Crystal record: ZrGe3 (Cmcm)

This crystal was derived from ScGe3 (Cmcm) by replacing Sc by Ti, then replacing Ti by Zr.

Method
r2SCAN: meta-GGA DFT, gave the structure
HSE06: hybrid DFT, relaxed for itself
PBEsol: plane-wave DFT, relaxed for itself

Computing times, on virtual CPUs of a shared AMD EPYC server
Method | k-points | One run
r2SCAN | 9×9×9 | 2.1 min on 1 CPU
PBEsol | 9×9×9 | 60 s on 1 CPU
r2SCAN+SOC | 9×9×9 | 82 s on 4 CPUs
HSE06 | 9×9×9 | 38 s on 16 CPUs
One run is the wall time to compute the 8-atom cell from scratch, at fixed geometry with those k-points, plus any analysis of its bands, orbitals and charges, which differs between methods.

Structure
The crystal is orthorhombic (Cmcm). Its primitive cell in extended XYZ format, in Å:
8
Lattice="0 0 -3.8422 -3.8636 0 0 -1.9318 9.89 0" pbc="T T T"
Zr -3.864 1.648 -2.882
Zr -1.932 8.242 -0.961
Ge -3.864 9.023 -2.882
Ge -1.932 0.867 -0.961
Ge -1.932 3.712 -2.882
Ge -3.864 6.178 -0.961
Ge -1.932 6.174 -2.882
Ge -3.864 3.716 -0.961

Properties
Property | Method and value
Formation energy (eV/atom) | r2SCAN gives −0.374, HSE06 gives −0.403, PBEsol gives −0.469
Volume per atom (Å³) | r2SCAN gives 18.35, HSE06 gives 18.18, PBEsol gives 17.92
Bulk modulus (GPa) | r2SCAN gives 107, PBEsol gives 110
Shear modulus (GPa) | r2SCAN gives 69, PBEsol gives 70
Debye temperature from elasticity (K) | r2SCAN gives 393, PBEsol gives 394
Highest TO phonon at Γ (cm⁻¹) | HSE06 gives 275, PBEsol gives 266

It has no band gap in r2SCAN. It has none in HSE06 either.

Stability
At 0 K, PBEsol finds no imaginary vibration at the zone centre.